InVP2Cl2 (Pm)

This crystal was derived from InVP2I2 (Pm; itself made from TiSe2 by substitution) by replacing I by Cl.

Structure relaxed by PBE+D3(BJ) in the program VASP. Also run on that structure: r2SCAN (VASP) and LDA (GPAW).

Computing times, on virtual CPUs of a shared server
Method | k-points | One run
PBE+D3(BJ) (VASP) | 4×7×5 | not given
LDA (GPAW) | 4×7×5 | 2.3 min on 2 CPUs
r2SCAN (VASP) | 4×7×5 | not given
One run is the wall time to compute the 6-atom cell from scratch, at fixed geometry with those k-points, plus any analysis of its bands, orbitals and charges, which differs between methods.

An atom moved by 1.2 Å as the cell relaxed, so its bonds may not be those that it was built with. The cell's proportions changed by 63% as it relaxed. The formation energy's elemental references include orthorhombic P. Bulk InVP2Cl2 was computed with parallel spins. At its relaxed geometry under PBE+D3(BJ), the lower of two antiparallel starts ends within 15 meV per magnetic atom, so the true order is left open.

data_InVP2Cl2
_symmetry_space_group_name_H-M 'Pm'
_symmetry_Int_Tables_number 6
_cell_length_a 4.433
_cell_length_b 3.377
_cell_length_c 8.141
_cell_angle_alpha 90
_cell_angle_beta 91.89
_cell_angle_gamma 90
loop_
_atom_site_label
_atom_site_fract_x
_atom_site_fract_y
_atom_site_fract_z
P1 0.5914 0 0.1552
P2 0.306 0.5 0.2323
V1 0.1111 0 0.9999
In1 0.8651 0.5 0.5192
Cl1 0.814 0.5 0.8802
Cl2 0.3125 0 0.7133

V has 3 Cl at 2.33 to 2.53 and 4 P at 2.44 to 2.66 Å.

Method | Band gap (eV) | Formation energy (eV/atom) | Spin moment per atom (μB) | Volume per atom (Å³)
PBE+D3(BJ) | 0.28 | −0.509 | 0.33 | 20.30
r2SCAN | 0.57 | n/a | 0.33 | n/a
LDA | 0.00 | n/a | 0.33 | n/a

The PBE+D3(BJ) gap is so narrow that the bands may be crossed or inverted. The machine-learned potential SevenNet-0+D3(BJ) has no result, as it relaxes the parent to another structure.